Crystal record: PbLaAgSeTe2 (Cmcm)

This crystal was built from SrLaAgSeTe2 (Cmcm) by replacing Sr by Pb.

Structure relaxed by HSE06 in our DFT code. Relaxed separately: r2SCAN (our DFT code), r2SCAN+SOC (our DFT code) and the hybrid HISS+SOC (our DFT code).

Computing times, on virtual CPUs of a shared AMD EPYC server
Method | k-points | One run
HSE06 (our DFT code) | 5×5×2 | 93 s on 4 CPUs
r2SCAN (our DFT code) | 6×6×2 | 2.4 min on 1 CPU
r2SCAN+SOC (our DFT code) | 6×6×2 | 84 s on 6 CPUs
TM (VASP) | 6×6×2 | not given
HISS+SOC (our DFT code) | 5×5×2 | 3.6 min on 16 CPUs
One run is the wall time to compute the 12-atom cell from scratch, at fixed geometry with those k-points, plus any analysis of its bands, orbitals and charges, which differs between methods. Semilocal runs correct the energies, forces and stresses of HSE06 (our DFT code) and HISS+SOC (our DFT code) for a coarse k-mesh, and a single run's time leaves them out.

HISS is a doubly range-separated hybrid on PBE, with exact exchange only at middle range. The HSE06 k-mesh is coarse, which can put its gap about 0.05 eV off.

{"space_group": "Cmcm (No. 63)", "abc_angstrom": [4.451, 14.616, 11.125], "angles": [90, 90, 90], "sites": [["Se", "4c", 0, 0.0853, 0.75], ["Pb", "4c", 0, 0.2555, 0.25], ["Ag", "4c", 0, 0.5212, 0.25], ["Te", "8f", 0, 0.6516, 0.0656], ["La", "4a", 0, 0, 0]]}

Property | HSE06 | r2SCAN | r2SCAN+SOC | HISS+SOC
Band gap (eV) | 1.62 | 1.34 | 0.97 | 1.35
Formation energy (eV/atom) | −1.007 | −1.018 | −0.977 | n/a
Volume per atom (Å³) | 30.16 | 30.43 | 30.45 | 30.10
Harmonic-mean electron mass (m_e) | n/a | 0.295 | n/a | n/a
Harmonic-mean hole mass (m_e) | n/a | 0.60 | n/a | 0.46
Highest TO phonon at Γ (cm⁻¹) | 149 | 147 | n/a | n/a

In HSE06 the gap is indirect. Local-orbital BLYP in the program SIESTA disagrees on the volume per atom, giving 33.30 Å³.

At 0 K, HSE06 finds it unstable, with imaginary vibration at the zone centre (down to 30i cm⁻¹).